Relaxed structures: Ca2BiAs

One point defect at a time was put into Ca2BiAs: Bi-on-As antisite; Bi vacancy; Bi interstitial. The perfect cell has 32 atoms. Its lattice was held, and the atoms relaxed.

Ca2BiAs (P4/mmm), relaxed in PBEsol:
{"group": "P4/mmm", "cell": {"a": 3.544, "c": 8.338}, "sites": [["As", "1d", 0.5, 0.5, 0.5], ["Bi", "1c", 0.5, 0.5, 0], ["Ca", "2g", 0, 0, 0.29]]}

Ca2BiAs (P4/mmm), relaxed in r2SCAN+rVV10:
{"group": "P4/mmm", "cell": {"a": 3.567, "c": 8.371}, "sites": [["As", "1d", 0.5, 0.5, 0.5], ["Bi", "1c", 0.5, 0.5, 0], ["Ca", "2g", 0, 0, 0.2905]]}

A neutral Bi-on-As antisite in Ca2BiAs (P4/mmm), 32-atom cell, relaxed in r2SCAN:
{"group": "I4/mmm", "cell": {"a": 10.143, "c": 16.826}, "sites": [["As", "2b", 0, 0, 0.5], ["As", "4c", 0, 0.5, 0], ["As", "8h", 0.2283, 0.2283, 0], ["Bi", "2a", 0, 0, 0], ["Bi", "4d", 0, 0.5, 0.25], ["Bi", "4e", 0, 0, 0.253], ["Bi", "8f", 0.25, 0.25, 0.25], ["Ca", "16n", 0, 0.2505, 0.3979], ["Ca", "16n", 0, 0.2621, 0.1143]]}

A neutral Bi-on-As antisite in Ca2BiAs (P4/mmm), 32-atom cell, relaxed in PBEsol:
{"group": "I4/mmm", "cell": {"a": 10.023, "c": 16.677}, "sites": [["As", "2b", 0, 0, 0.5], ["As", "4c", 0, 0.5, 0], ["As", "8h", 0.2316, 0.2316, 0], ["Bi", "2a", 0, 0, 0], ["Bi", "4d", 0, 0.5, 0.25], ["Bi", "4e", 0, 0, 0.2526], ["Bi", "8f", 0.25, 0.25, 0.25], ["Ca", "16n", 0, 0.2498, 0.3973], ["Ca", "16n", 0, 0.2612, 0.1146]]}

A neutral Bi-on-As antisite in Ca2BiAs (P4/mmm), 32-atom cell, relaxed in r2SCAN+rVV10:
{"group": "I4/mmm", "cell": {"a": 10.088, "c": 16.743}, "sites": [["As", "2b", 0, 0, 0.5], ["As", "4c", 0, 0.5, 0], ["As", "8h", 0.2289, 0.2289, 0], ["Bi", "2a", 0, 0, 0], ["Bi", "4d", 0, 0.5, 0.25], ["Bi", "4e", 0, 0, 0.253], ["Bi", "8f", 0.25, 0.25, 0.25], ["Ca", "16n", 0, 0.2504, 0.3977], ["Ca", "16n", 0, 0.2618, 0.1146]]}

A neutral Bi vacancy in Ca2BiAs (P4/mmm), 32-atom cell, relaxed in r2SCAN:
{"group": "I4/mmm", "cell": {"a": 10.143, "c": 16.826}, "sites": [["As", "4d", 0, 0.5, 0.25], ["As", "4e", 0, 0, 0.2366], ["As", "8f", 0.25, 0.25, 0.25], ["Bi", "2b", 0, 0, 0.5], ["Bi", "4c", 0, 0.5, 0], ["Bi", "8h", 0.249, 0.249, 0.5], ["Ca", "16n", 0, 0.2496, 0.351], ["Ca", "16n", 0, 0.2583, 0.1428]]}

A neutral Bi vacancy in Ca2BiAs (P4/mmm), 32-atom cell, relaxed in PBEsol:
{"group": "I4/mmm", "cell": {"a": 10.023, "c": 16.677}, "sites": [["As", "4d", 0, 0.5, 0.25], ["As", "4e", 0, 0, 0.2389], ["As", "8f", 0.25, 0.25, 0.25], ["Bi", "2b", 0, 0, 0.5], ["Bi", "4c", 0, 0.5, 0], ["Bi", "8h", 0.2497, 0.2497, 0.5], ["Ca", "16n", 0, 0.2494, 0.3526], ["Ca", "16n", 0, 0.2568, 0.1422]]}

A neutral Bi vacancy in Ca2BiAs (P4/mmm), 32-atom cell, relaxed in r2SCAN+rVV10:
{"group": "I4/mmm", "cell": {"a": 10.088, "c": 16.743}, "sites": [["As", "4d", 0, 0.5, 0.25], ["As", "4e", 0, 0, 0.2378], ["As", "8f", 0.25, 0.25, 0.25], ["Bi", "2b", 0, 0, 0.5], ["Bi", "4c", 0, 0.5, 0], ["Bi", "8h", 0.2495, 0.2495, 0], ["Ca", "16n", 0, 0.2496, 0.3521], ["Ca", "16n", 0, 0.2575, 0.1425]]}

A neutral Bi interstitial in Ca2BiAs (P4/mmm), 32-atom cell, relaxed in r2SCAN:
{"group": "I4/mmm", "cell": {"a": 10.143, "c": 16.826}, "sites": [["As", "16n", 0, 0.2524, 0.2446], ["Bi", "2b", 0, 0, 0.5], ["Bi", "8i", 0, 0.2317, 0], ["Bi", "8j", 0, 0.3097, 0.5], ["Ca", "4e", 0, 0, 0.1404], ["Ca", "4e", 0, 0, 0.3217], ["Ca", "8g", 0, 0.5, 0.1536], ["Ca", "16m", 0.2462, 0.2462, 0.3557]]}

A neutral Bi interstitial in Ca2BiAs (P4/mmm), 32-atom cell, relaxed in PBEsol:
{"group": "I4/mmm", "cell": {"a": 10.023, "c": 16.677}, "sites": [["As", "16n", 0, 0.2528, 0.2441], ["Bi", "2b", 0, 0, 0.5], ["Bi", "8i", 0, 0.2328, 0], ["Bi", "8j", 0, 0.3091, 0.5], ["Ca", "4e", 0, 0, 0.1399], ["Ca", "4e", 0, 0, 0.322], ["Ca", "8g", 0, 0.5, 0.1528], ["Ca", "16m", 0.2453, 0.2453, 0.3572]]}

A neutral Bi interstitial in Ca2BiAs (P4/mmm), 32-atom cell, relaxed in r2SCAN+rVV10:
{"group": "I4/mmm", "cell": {"a": 10.088, "c": 16.743}, "sites": [["As", "16n", 0, 0.2526, 0.2445], ["Bi", "2b", 0, 0, 0.5], ["Bi", "8i", 0, 0.2321, 0], ["Bi", "8j", 0, 0.3092, 0.5], ["Ca", "4e", 0, 0, 0.1402], ["Ca", "4e", 0, 0, 0.322], ["Ca", "8g", 0, 0.5, 0.1531], ["Ca", "16m", 0.2458, 0.2458, 0.3565]]}
